Relaxed structures: Cd3In2GeO8

In Cd3In2GeO8, a fraction x of the In atoms was replaced by Ga. Every composition used one cell of 14 atoms with 2 of these sites, and the atoms and the lattice relaxed.

Cd3Ga2GeO8 (Cm), relaxed in LDA (VASP):
{"group": "Cm", "cell": {"a": 17.485, "b": 3.06, "c": 6.279, "beta": 101.18}, "sites": [["Cd", "2a", 0.1419, 0.5, 0.8311], ["Cd", "2a", 0.1663, 0, 0.3684], ["Cd", "2a", 0.3217, 0, 0.0892], ["Ga", "2a", 0.4762, 0.5, 0.999], ["Ga", "2a", 0.493, 0, 0.5117], ["Ge", "2a", 0.3278, 0.5, 0.5905], ["O", "2a", 0.0172, 0.5, 0.8597], ["O", "2a", 0.0697, 0, 0.5301], ["O", "2a", 0.1968, 0, 0.0602], ["O", "2a", 0.2253, 0.5, 0.6129], ["O", "2a", 0.3109, 0, 0.4322], ["O", "2a", 0.3649, 0.5, 0.882], ["O", "2a", 0.427, 0.5, 0.5393], ["O", "2a", 0.4613, 0, 0.1938]]}
